Ta2W2Mo (Fmm2)

The starting structure is that of W (Im-3m), with 2/5 of the W replaced by Ta and 1/5 of the W replaced by Mo in one ordered arrangement.

VASP relaxed the cell in PBEsol, with PBE PAW potentials (Mo_sv, Ta_pv, W_sv), a 450 eV cutoff, Gaussian smearing of 0.1 eV. A copy was also relaxed with the machine-learned potential PET-MAD-S 1.6.

Computing times, on virtual CPUs of a shared server
Method | k-points | One run
PBEsol (VASP) | 15×15×15 | 3.5 min on 4 CPUs
r2SCAN (VASP) | 15×15×15 | 4.3 min on 8 CPUs
PET-MAD-S 1.6 | n/a | under 1 s on 1 CPU
One run is the wall time to compute the 5-atom cell from scratch, at fixed geometry with those k-points, plus any analysis of its bands, orbitals and charges, which differs between methods.

The density of states is a broadened average over interpolated bands, and can be 20% or more from the value at the Fermi level itself.

Method | Formation energy (eV/atom) | Volume per atom (Å³) | Bulk modulus (GPa) | Density of states at E_F (states/eV per atom)
PBEsol | −0.052 | 16.33 | n/a | 0.55
PET-MAD-S 1.6 | −0.033 | 16.67 | 182 | n/a

It has no band gap in PBEsol, and the states at the Fermi level are mainly Ta d and W d. The force field EAM disagrees on the bulk modulus, giving 250 GPa.

At 0 K, PET-MAD-S 1.6 finds no imaginary vibration in a supercell of 80 atoms.

data_Ta2W2Mo
_symmetry_space_group_name_H-M 'Fmm2'
_symmetry_Int_Tables_number 42
_cell_length_a 3.176
_cell_length_b 4.563
_cell_length_c 22.533
_cell_angle_alpha 90
_cell_angle_beta 90
_cell_angle_gamma 90
loop_
_atom_site_label
_atom_site_fract_x
_atom_site_fract_y
_atom_site_fract_z
Mo1 0 0 0.9969
Ta1 0 0 0.2025
Ta2 0 0 0.5967
W1 0 0 0.4005
W2 0 0 0.8035